Relaxed structures: Mg3ZnO4

The outermost plane of Mg on both faces of a (100) film of Mg3ZnO4 was replaced by Cu, Cd or Sn. The film has 32 atoms in its cell. They relaxed, at the in-plane lattice that an earlier step gave it.

A (100) film of Mg3ZnO4, about 8 Å thick, relaxed in PBE (VASP):
32
Lattice="8.5577 0 0 0 4.2676 0 0 0 19.4013" pbc="T T F"
O 0 0 6.428
Mg 2.151 0 6.535
O 4.279 0 6.473
Mg 6.406 0 6.535
Mg 0 2.134 6.533
O 2.12 2.134 6.495
Zn 4.279 2.134 6.503
O 6.438 2.134 6.495
Zn 0 0 8.592
O 2.186 0 8.639
Mg 4.279 0 8.64
O 6.372 0 8.639
O 0 2.134 8.627
Mg 2.152 2.134 8.636
Mg 6.405 2.134 8.636
O 4.279 2.134 8.655
O 0 0 10.746
Mg 2.127 0 10.765
O 4.279 0 10.774
Mg 6.431 0 10.765
Mg 0 2.134 10.761
O 2.093 2.134 10.762
Zn 4.279 2.134 10.81
O 6.465 2.134 10.762
Zn 0 0 12.898
O 2.159 0 12.906
Mg 4.279 0 12.868
O 6.399 0 12.906
O 0 2.134 12.928
Mg 2.127 2.134 12.866
Mg 6.43 2.134 12.866
O 4.279 2.134 12.973

A (100) film of Mg3ZnO4, about 8 Å thick, with Cu for the outermost Mg, spin-polarized, relaxed in PBE (VASP):
32
Lattice="8.5577 0 0 0 4.2676 0 0 0 19.5466" pbc="T T F"
Cu 0 2.134 6.406
O 0 0 6.465
Cu 2.111 0 6.472
O 4.279 0 6.451
Cu 6.447 0 6.472
O 1.987 2.134 6.506
Zn 4.279 2.134 6.521
O 6.571 2.134 6.506
Mg 4.279 0 8.641
O 4.279 2.134 8.556
Zn 0 0 8.659
O 2.146 0 8.725
O 6.412 0 8.725
Mg 2.088 2.134 8.671
Mg 6.47 2.134 8.671
O 0 2.134 8.832
O 4.279 0 10.715
O 2.133 2.134 10.821
O 6.424 2.134 10.821
Mg 2.191 0 10.875
Mg 6.367 0 10.875
Mg 0 2.134 10.906
Zn 4.279 2.134 10.888
O 0 0 10.991
Zn 0 0 13.026
O 2.292 0 13.04
O 6.266 0 13.04
Cu 4.279 0 13.14
O 0 2.134 13.096
Cu 2.168 2.134 13.074
O 4.279 2.134 13.081
Cu 6.389 2.134 13.074

A (100) film of Mg3ZnO4, about 8 Å thick, with Cd for the outermost Mg, relaxed in PBE (VASP):
32
Lattice="8.5577 0 0 0 4.2676 0 0 0 19.5466" pbc="T T F"
O 0 0 5.396
Cd 2.144 0 5.956
Cd 6.414 0 5.956
Cd 0 2.134 6.187
O 4.279 0 6.447
O 2.25 2.134 6.509
O 6.308 2.134 6.509
Zn 4.279 2.134 6.583
Mg 4.279 0 8.616
O 2.121 0 8.736
O 6.436 0 8.736
O 0 2.134 8.67
Mg 2.106 2.134 8.658
O 4.279 2.134 8.658
Mg 6.451 2.134 8.658
Zn 0 0 8.81
Zn 4.279 2.134 10.737
O 2.158 2.134 10.81
O 6.4 2.134 10.81
O 0 0 10.888
Mg 2.173 0 10.889
O 4.279 0 10.876
Mg 6.385 0 10.889
Mg 0 2.134 10.931
Zn 0 0 12.964
O 2.029 0 13.037
O 6.529 0 13.037
O 0 2.134 13.099
Cd 4.279 0 13.36
Cd 2.135 2.134 13.591
Cd 6.423 2.134 13.591
O 4.279 2.134 14.151

A (100) film of Mg3ZnO4, about 8 Å thick, with Sn for the outermost Mg, relaxed in PBE (VASP):
32
Lattice="8.5577 0 0 0 4.2676 0 0 0 19.5466" pbc="T T F"
Sn 2.316 0 5.494
Sn 6.241 0 5.494
Sn 0 2.134 6.035
O 4.279 0 6.484
O 2.32 2.134 6.472
O 6.238 2.134 6.472
O 0 0 6.556
Zn 4.279 2.134 6.787
O 0 2.134 8.416
Zn 0 0 8.613
Mg 4.279 0 8.741
Mg 2.12 2.134 8.692
Mg 6.438 2.134 8.692
O 2.225 0 8.767
O 6.332 0 8.767
O 4.279 2.134 8.782
O 0 0 10.765
Mg 0 2.134 10.805
O 2.053 2.134 10.779
O 6.504 2.134 10.779
Mg 2.159 0 10.855
Mg 6.399 0 10.855
Zn 4.279 2.134 10.933
O 4.279 0 11.13
Zn 0 0 12.76
O 4.279 2.134 12.991
O 1.959 0 13.074
O 6.599 0 13.074
O 0 2.134 13.062
Sn 4.279 0 13.512
Sn 1.963 2.134 14.053
Sn 6.595 2.134 14.053
